Relaxed structures: In3Ga2N5

In In3Ga2N5, one N atom in 15 (site 3 of 3) was replaced by O or Sb. All runs used one cell of 30 atoms, in which the atoms and the lattice relaxed.

In3Ga2N5 (Imm2), relaxed in r2SCAN+rVV10:
{"group": "Imm2", "cell": {"a": 3.364, "b": 16.886, "c": 4.813}, "sites": [["Ga", "4d", 0, 0.4029, 0.0009], ["In", "2a", 0, 0, 0], ["In", "4d", 0, 0.1987, 0.0016], ["N", "2b", 0, 0.5, 0.2227], ["N", "4d", 0, 0.0994, 0.282], ["N", "4d", 0, 0.3083, 0.2292]]}

O substituting for N (site 3 of 3) in In3Ga2N5 (Imm2), 1 in 15, relaxed in r2SCAN:
30
Lattice="3.376 -0.0024 4.8398 6.7522 0.0037 -4.84 -1.6868 8.4976 -2.4249" pbc="T T T"
N 5.063 8.496 -6.183
N 3.386 3.256 -3.731
N 6.742 3.261 -3.733
N 3.386 6.809 -3.48
N 6.753 6.802 -3.477
In 5.059 0.006 -2.413
In 1.688 3.367 -2.411
In 5.063 3.375 -2.399
Ga 1.686 6.855 -2.418
Ga 5.064 6.854 -2.409
N 1.672 5.244 -1.324
N 5.084 5.247 -1.31
O 8.439 5.277 -1.33
N 1.688 1.684 -1.055
N 5.065 1.688 -1.052
N 8.44 1.688 -1.052
Ga 0.003 1.647 -0.002
Ga 3.377 1.647 0.001
Ga 6.747 1.646 0.006
In 0.035 5.112 0.029
In 3.374 5.119 -0.007
In 6.721 5.114 0.044
In 0.004 8.492 -0.008
N 3.376 0 1.075
N 6.755 0.001 1.078
N 3.377 3.263 1.105
N 3.369 6.798 1.362
In 5.067 0 2.416
In 1.691 3.323 2.403
Ga 1.692 6.91 2.374

O substituting for N (site 3 of 3) in In3Ga2N5 (Imm2), 1 in 15, relaxed in PBEsol:
30
Lattice="3.3723 -0.0026 4.8292 6.745 0.0039 -4.8295 -1.6851 8.4864 -2.4199" pbc="T T T"
N 5.057 8.487 -6.167
N 3.383 3.253 -3.722
N 6.734 3.259 -3.724
N 3.382 6.8 -3.474
N 6.745 6.793 -3.472
In 5.053 0.005 -2.408
In 1.686 3.364 -2.406
In 5.058 3.371 -2.394
Ga 1.684 6.846 -2.414
Ga 5.058 6.844 -2.405
N 1.671 5.234 -1.321
N 5.078 5.237 -1.306
O 8.43 5.265 -1.326
N 1.686 1.683 -1.055
N 5.059 1.686 -1.052
N 8.43 1.686 -1.051
Ga 0.003 1.646 -0.003
Ga 3.374 1.645 -0.001
Ga 6.74 1.645 0.005
In 0.037 5.104 0.03
In 3.37 5.112 -0.007
In 6.712 5.106 0.045
In 0.004 8.481 -0.009
N 3.373 0.001 1.075
N 6.748 0.001 1.078
N 3.374 3.262 1.103
N 3.367 6.789 1.356
In 5.061 0 2.41
In 1.689 3.317 2.397
Ga 1.691 6.901 2.367

O substituting for N (site 3 of 3) in In3Ga2N5 (Imm2), 1 in 15, relaxed in r2SCAN+rVV10:
30
Lattice="3.3661 -0.0024 4.828 6.7324 0.0039 -4.8281 -1.6818 8.4754 -2.4192" pbc="T T T"
N 5.048 8.474 -6.168
N 3.377 3.247 -3.722
N 6.723 3.252 -3.724
N 3.377 6.791 -3.471
N 6.733 6.784 -3.469
In 5.044 0.006 -2.407
In 1.683 3.359 -2.404
In 5.049 3.366 -2.392
Ga 1.681 6.838 -2.414
Ga 5.05 6.836 -2.404
N 1.667 5.23 -1.321
N 5.07 5.234 -1.307
O 8.414 5.265 -1.328
N 1.683 1.679 -1.052
N 5.05 1.684 -1.048
N 8.415 1.684 -1.049
Ga 0.003 1.642 -0.002
Ga 3.367 1.642 0
Ga 6.728 1.642 0.006
In 0.033 5.098 0.029
In 3.364 5.105 -0.006
In 6.703 5.1 0.044
In 0.004 8.47 -0.008
N 3.366 0 1.072
N 6.735 0.001 1.075
N 3.367 3.255 1.102
N 3.36 6.78 1.359
In 5.052 0 2.41
In 1.685 3.317 2.399
Ga 1.687 6.892 2.367

Sb substituting for N (site 3 of 3) in In3Ga2N5 (Imm2), 1 in 15, relaxed in r2SCAN:
30
Lattice="3.4321 -0.024 4.8921 6.8692 0.0254 -4.8955 -1.7148 8.7224 -2.4889" pbc="T T T"
In 6.821 8.658 -5.005
Ga 6.815 1.757 -4.948
In 3.435 8.698 -4.947
N 6.849 0.174 -3.816
N 6.848 3.276 -3.771
N 3.379 3.269 -3.687
N 3.391 7.04 -3.49
N 6.866 7.101 -3.545
Ga 5.139 7.033 -2.451
In 1.656 3.479 -2.392
In 5.151 3.455 -2.436
Ga 1.703 7.089 -2.437
Sb 8.637 5.324 -1.385
N 5.104 5.374 -1.359
N 1.763 5.416 -1.339
N 8.562 1.587 -1.084
N 1.691 1.75 -1.081
N 5.177 1.702 -1.114
Ga 3.471 1.679 -0.076
Ga 6.862 1.671 -0.004
In 3.44 5.291 -0.007
In 6.605 5.187 0.237
In 0.319 5.214 0.314
N 3.501 3.308 1.001
N 3.414 0.048 1.084
N 6.885 -0.002 1.07
N 3.486 7.104 1.255
In 1.767 3.004 2.245
Ga 1.749 7.396 2.227
In 5.175 0.071 2.374

Sb substituting for N (site 3 of 3) in In3Ga2N5 (Imm2), 1 in 15, relaxed in PBEsol:
30
Lattice="3.4239 -0.0228 4.8826 6.8529 0.0255 -4.8861 -1.7097 8.7074 -2.4828" pbc="T T T"
In 6.805 8.643 -4.996
Ga 6.799 1.759 -4.942
In 3.427 8.681 -4.935
N 6.83 0.179 -3.805
N 6.83 3.275 -3.76
N 3.373 3.266 -3.678
N 3.385 7.026 -3.483
N 6.848 7.088 -3.536
In 1.651 3.476 -2.386
In 5.139 3.451 -2.427
Ga 5.128 7.018 -2.444
Ga 1.697 7.073 -2.431
Sb 8.626 5.32 -1.391
N 5.095 5.362 -1.351
N 1.757 5.404 -1.335
N 8.541 1.582 -1.082
N 1.686 1.747 -1.081
N 5.164 1.698 -1.114
Ga 3.461 1.675 -0.078
Ga 6.844 1.67 -0.005
In 3.431 5.281 -0.002
In 6.597 5.178 0.235
In 0.322 5.206 0.32
N 3.492 3.304 1
N 3.405 0.047 1.083
N 6.869 -0.001 1.069
N 3.479 7.093 1.251
In 1.763 2.997 2.243
Ga 1.746 7.395 2.218
In 5.162 0.073 2.368

Sb substituting for N (site 3 of 3) in In3Ga2N5 (Imm2), 1 in 15, relaxed in r2SCAN+rVV10:
30
Lattice="3.4213 -0.0245 4.8779 6.8475 0.0263 -4.8813 -1.7092 8.7001 -2.483" pbc="T T T"
In 6.798 8.633 -4.992
Ga 6.792 1.754 -4.936
In 3.425 8.674 -4.934
N 6.826 0.177 -3.805
N 6.825 3.268 -3.759
N 3.368 3.259 -3.675
N 3.381 7.022 -3.481
N 6.843 7.083 -3.533
In 5.135 3.446 -2.427
In 1.649 3.474 -2.382
Ga 5.123 7.014 -2.445
Ga 1.697 7.072 -2.431
Sb 8.614 5.309 -1.384
N 5.089 5.361 -1.356
N 1.758 5.406 -1.336
N 8.534 1.58 -1.081
N 1.684 1.747 -1.077
N 5.161 1.696 -1.111
Ga 3.46 1.675 -0.079
Ga 6.84 1.666 -0.005
In 3.431 5.28 -0.005
In 6.585 5.171 0.237
In 0.321 5.2 0.318
N 3.491 3.301 0.994
N 6.864 -0.003 1.066
N 3.402 0.05 1.08
N 3.477 7.089 1.25
In 1.763 2.991 2.237
Ga 1.744 7.379 2.218
In 5.158 0.074 2.365
